Relaxed structures: GaAl4P4As

In GaAl4P4As, every Al atom was replaced by B or In. Each began in the structure of GaAl4P4As, and the atoms and the lattice relaxed within its symmetry.

GaAl4P4As (R3m), relaxed in WC (SIESTA):
{"group": "R3m", "cell": {"a": 3.914, "c": 47.933}, "sites": [["Al", "3a", 0, 0, 0.0016], ["Al", "3a", 0, 0, 0.1992], ["Al", "3a", 0, 0, 0.4009], ["Al", "3a", 0, 0, 0.5983], ["As", "3a", 0, 0, 0.9502], ["Ga", "3a", 0, 0, 0.8], ["P", "3a", 0, 0, 0.1496], ["P", "3a", 0, 0, 0.3512], ["P", "3a", 0, 0, 0.5487], ["P", "3a", 0, 0, 0.7503]]}

GaB4P4As (R3m), relaxed in PBEsol (our DFT code):
{"group": "R3m", "cell": {"a": 3.34, "c": 41.728}, "sites": [["As", "3a", 0, 0, 0.05], ["B", "3a", 0, 0, 0.0002], ["B", "3a", 0, 0, 0.4002], ["B", "3a", 0, 0, 0.6051], ["B", "3a", 0, 0, 0.7951], ["Ga", "3a", 0, 0, 0.2013], ["P", "3a", 0, 0, 0.2571], ["P", "3a", 0, 0, 0.4469], ["P", "3a", 0, 0, 0.6522], ["P", "3a", 0, 0, 0.8419]]}

GaIn4P4As (R3m), relaxed in WC (SIESTA):
{"group": "R3m", "cell": {"a": 4.152, "c": 50.966}, "sites": [["As", "3a", 0, 0, 0.9505], ["Ga", "3a", 0, 0, 0.7998], ["In", "3a", 0, 0, 0.0022], ["In", "3a", 0, 0, 0.197], ["In", "3a", 0, 0, 0.4028], ["In", "3a", 0, 0, 0.5976], ["P", "3a", 0, 0, 0.1466], ["P", "3a", 0, 0, 0.3527], ["P", "3a", 0, 0, 0.5475], ["P", "3a", 0, 0, 0.7532]]}
